Crystal record: In6AlP7 (I-4m2)

The starting structure is that of InP (F-43m), with 1/7 of the In replaced by Al in one ordered arrangement.

Method
LDA: plane-wave DFT (VASP), gave the structure
MACE-MPA-0: machine-learned potential, relaxed for itself

Computing times, on virtual CPUs of a shared server
Method | k-points | One run
LDA (VASP) | 6×6×6 | 4.2 min on 2 CPUs
MACE-MPA-0 | n/a | under 1 s on 1 CPU
One run is the wall time to compute the 14-atom cell from scratch, at fixed geometry with those k-points, plus any analysis of its bands, orbitals and charges, which differs between methods.

The formation energy's elemental references include orthorhombic P.

Structure
The crystal is tetragonal (I-4m2). Its primitive cell in fractional coordinates:
a, b, c = 4.087, 4.087, 20.387 Å; α, β, γ = 84.25°, 95.75°, 90°
Al 0.5 0.5 0
P 0.323 0.177 0.6459
P 0.8959 0.6041 0.7918
P 0.4692 0.0308 0.9384
P 0.0308 0.4692 0.0616
P 0.6041 0.8959 0.2082
P 0.177 0.323 0.3541
P 0.75 0.75 0.5
In 0.2135 0.7865 0.427
In 0.7865 0.2135 0.573
In 0.3594 0.6406 0.7189
In 0.9324 0.0676 0.8648
In 0.0676 0.9324 0.1352
In 0.6406 0.3594 0.2811

Al has 4 P at 2.39 Å; In has 4 P at 2.52 to 2.53 Å.

Properties
Property | Method and value
Band gap (eV) | LDA gives 0.86
Formation energy (eV/atom) | LDA gives −0.266, MACE-MPA-0 gives −0.280
Volume per atom (Å³) | LDA gives 24.08, MACE-MPA-0 gives 25.75
Bulk modulus (GPa) | MACE-MPA-0 gives 72
Harmonic-mean electron mass (m_e) | LDA gives 0.076
Harmonic-mean hole mass (m_e) | LDA gives 0.16

In LDA the gap is direct; the valence edge is mainly P p; the conduction edge is mainly P s and In s.

Stability
At 0 K, MACE-MPA-0 finds no imaginary vibration in a supercell of 56 atoms.